Relaxed structures: GaF3

The outermost plane of F on both faces of a (10-10) film of GaF3 was replaced by H, Cl or Br. The film has 40 atoms in its cell. They relaxed, at the in-plane lattice that an earlier step gave it.

A (10-10) film of GaF3, about 7 Å thick, relaxed in PBEsol:
40
Lattice="4.9878 0 0 0 13.1177 0 0 0 19.1972" pbc="T T F"
F 1.864 1.842 5.44
F 3.124 8.401 5.44
F 0.658 5.395 6.833
F 4.33 11.954 6.833
Ga 2.597 2.295 6.918
F 4.137 3.233 6.907
Ga 2.391 8.854 6.918
F 0.851 9.792 6.907
F 3.112 0.955 8.048
F 1.876 7.514 8.048
F 1.578 3.215 8.103
F 3.41 9.774 8.103
Ga 0.06 4.459 8.192
Ga 4.928 11.018 8.192
F 3.39 5.368 8.454
F 1.598 11.927 8.454
Ga 2.494 0 9.599
F 0.95 1.073 9.639
F 4.449 3.279 9.599
F 0.95 5.485 9.558
Ga 2.494 6.559 9.599
F 4.038 7.632 9.639
F 0.539 9.838 9.599
F 4.038 12.044 9.558
F 3.39 1.191 10.744
F 1.598 7.75 10.744
Ga 0.06 2.1 11.006
Ga 4.928 8.659 11.006
F 1.578 3.344 11.094
F 3.112 5.604 11.149
F 3.41 9.903 11.094
F 1.876 12.163 11.149
F 4.137 3.326 12.29
Ga 2.597 4.264 12.279
F 0.851 9.885 12.29
Ga 2.391 10.823 12.279
F 0.658 1.164 12.364
F 4.33 7.723 12.364
F 1.864 4.716 13.757
F 3.124 11.275 13.757

A (10-10) film of GaF3, about 7 Å thick, with H for the outermost F, relaxed in PBEsol:
40
Lattice="4.9878 0 0 0 13.1177 0 0 0 21.3169" pbc="T T F"
H 1.97 1.852 6.592
H 3.018 8.411 6.592
F 0.626 5.36 7.842
F 4.362 11.919 7.842
Ga 2.544 2.262 7.933
Ga 2.444 8.821 7.933
F 4.119 3.199 7.988
F 0.868 9.758 7.988
F 3.107 0.978 9.134
F 1.881 7.537 9.134
F 1.587 3.225 9.157
Ga 0.054 4.438 9.239
F 3.401 9.784 9.157
Ga 4.934 10.997 9.239
F 3.406 5.396 9.486
F 1.582 11.954 9.486
F 0.95 5.481 10.582
F 4.038 12.04 10.582
Ga 2.494 0 10.658
F 0.95 1.077 10.735
F 4.445 3.279 10.658
Ga 2.494 6.559 10.658
F 4.038 7.636 10.735
F 0.543 9.838 10.658
F 3.406 1.163 11.831
F 1.582 7.722 11.831
Ga 0.054 2.121 12.078
Ga 4.934 8.679 12.078
F 1.587 3.334 12.16
F 3.107 5.581 12.182
F 3.401 9.892 12.16
F 1.881 12.14 12.182
F 4.119 3.36 13.329
F 0.868 9.919 13.329
Ga 2.544 4.297 13.384
Ga 2.444 10.856 13.384
F 0.626 1.199 13.475
F 4.362 7.758 13.475
H 1.97 4.707 14.725
H 3.018 11.266 14.725

A (10-10) film of GaF3, about 7 Å thick, with Cl for the outermost F, relaxed in PBEsol:
40
Lattice="4.9878 0 0 0 13.1177 0 0 0 21.3169" pbc="T T F"
Cl 1.777 1.703 6.121
Cl 3.211 8.262 6.121
Ga 2.577 2.272 7.948
F 0.648 5.381 7.874
Ga 2.411 8.831 7.948
F 4.34 11.94 7.874
F 4.118 3.228 7.977
F 0.869 9.787 7.977
F 3.115 0.968 9.121
F 1.575 3.206 9.144
F 1.873 7.527 9.121
F 3.413 9.765 9.144
Ga 0.057 4.45 9.244
Ga 4.931 11.009 9.244
F 3.397 5.381 9.503
F 1.591 11.94 9.503
F 0.953 5.48 10.601
F 4.035 12.039 10.601
Ga 2.494 0 10.658
F 0.953 1.079 10.716
F 4.453 3.279 10.658
Ga 2.494 6.559 10.658
F 4.035 7.637 10.716
F 0.535 9.838 10.658
F 3.397 1.178 11.814
F 1.591 7.737 11.814
Ga 0.057 2.108 12.073
Ga 4.931 8.667 12.073
F 1.575 3.353 12.173
F 3.115 5.591 12.196
F 3.413 9.911 12.173
F 1.873 12.149 12.196
F 4.118 3.331 13.34
F 0.869 9.89 13.34
F 0.648 1.178 13.443
Ga 2.577 4.287 13.369
F 4.34 7.737 13.443
Ga 2.411 10.846 13.369
Cl 1.777 4.856 15.196
Cl 3.211 11.415 15.196

A (10-10) film of GaF3, about 7 Å thick, with Br for the outermost F, relaxed in PBEsol:
40
Lattice="4.9878 0 0 0 13.1177 0 0 0 21.3169" pbc="T T F"
Br 1.731 1.628 5.994
Br 3.257 8.187 5.994
Ga 2.57 2.263 7.941
F 0.645 5.377 7.867
Ga 2.418 8.822 7.941
F 4.343 11.936 7.867
F 4.109 3.23 7.976
F 0.879 9.789 7.976
F 3.122 0.975 9.13
F 1.57 3.203 9.139
F 1.866 7.533 9.13
F 3.417 9.762 9.139
Ga 0.054 4.449 9.242
Ga 4.934 11.007 9.242
F 3.399 5.388 9.496
F 1.589 11.947 9.496
F 0.954 5.478 10.596
F 4.034 12.037 10.596
Ga 2.494 0 10.658
F 0.954 1.081 10.721
F 4.45 3.279 10.658
Ga 2.494 6.559 10.658
F 4.034 7.64 10.721
F 0.538 9.838 10.658
F 3.399 1.171 11.821
F 1.589 7.73 11.821
Ga 0.054 2.11 12.075
Ga 4.934 8.669 12.075
F 1.57 3.356 12.178
F 3.122 5.584 12.187
F 3.417 9.914 12.178
F 1.866 12.143 12.187
F 4.109 3.329 13.341
F 0.879 9.887 13.341
Ga 2.57 4.296 13.376
Ga 2.418 10.855 13.376
F 0.645 1.182 13.45
F 4.343 7.741 13.45
Br 1.731 4.93 15.323
Br 3.257 11.489 15.323
